Relaxed structures: WP2

Films of WP2 with (100) faces were cut to different thicknesses. Each has the bulk's composition, and bare surfaces. The in-plane lattice was held at the bulk's, and all atoms relaxed.

The (100) surface of WP2 (C2/m), 3.7 Å film, relaxed in PBEsol (GPAW):
6
Lattice="7.4543 0 0 0 3.1507 0 0 0 15.198" pbc="T T F"
P 4.685 1.575 6.642
P 0.442 0 6.78
W 2.877 0 7.085
W 6.644 1.575 8.113
P 1.625 1.575 8.418
P 4.836 0 8.556

The (100) surface of WP2 (C2/m), 7.4 Å film, relaxed in PBEsol (GPAW):
12
Lattice="7.4543 0 0 0 3.1507 0 0 0 18.8901" pbc="T T F"
P 4.662 1.575 6.579
P 0.402 0 6.773
W 2.877 0 7.008
W 6.618 1.575 8.235
P 1.663 1.575 8.384
P 4.593 0 8.718
P 6.994 0 10.172
P 2.47 1.575 10.506
W 4.969 1.575 10.655
W 1.256 0 11.882
P 3.731 0 12.117
P 6.925 1.575 12.311

The (100) surface of WP2 (C2/m), 11.1 Å film, relaxed in PBEsol (GPAW):
18
Lattice="7.4543 0 0 0 3.1507 0 0 0 22.5823" pbc="T T F"
P 4.637 1.575 6.573
P 0.384 0 6.745
W 2.85 0 7.004
W 6.625 1.575 8.24
P 1.649 1.575 8.38
P 4.596 0 8.672
P 6.975 0 10.143
P 2.439 1.575 10.475
W 4.926 1.575 10.617
W 1.273 0 11.965
P 3.761 0 12.107
P 6.679 1.575 12.44
P 1.604 1.575 13.91
P 4.551 0 14.202
W 7.028 0 14.342
W 3.349 1.575 15.579
P 5.815 1.575 15.837
P 1.562 0 16.009

The (100) surface of WP2 (C2/m), 14.8 Å film, relaxed in PBEsol (GPAW):
24
Lattice="7.4543 0 0 0 3.1507 0 0 0 26.2744" pbc="T T F"
P 4.65 1.575 6.574
P 0.392 0 6.748
W 2.861 0 6.999
W 6.632 1.575 8.245
P 1.655 1.575 8.369
P 4.604 0 8.67
P 6.974 0 10.147
P 2.444 1.575 10.461
W 4.922 1.575 10.619
W 1.288 0 11.973
P 3.748 0 12.105
P 6.684 1.575 12.4
P 1.582 1.575 13.875
P 4.518 0 14.17
W 6.978 0 14.302
W 3.344 1.575 15.656
P 5.822 1.575 15.813
P 1.292 0 16.127
P 3.662 0 17.604
P 6.611 1.575 17.906
W 1.634 1.575 18.029
W 5.405 0 19.275
P 0.42 0 19.526
P 3.616 1.575 19.7
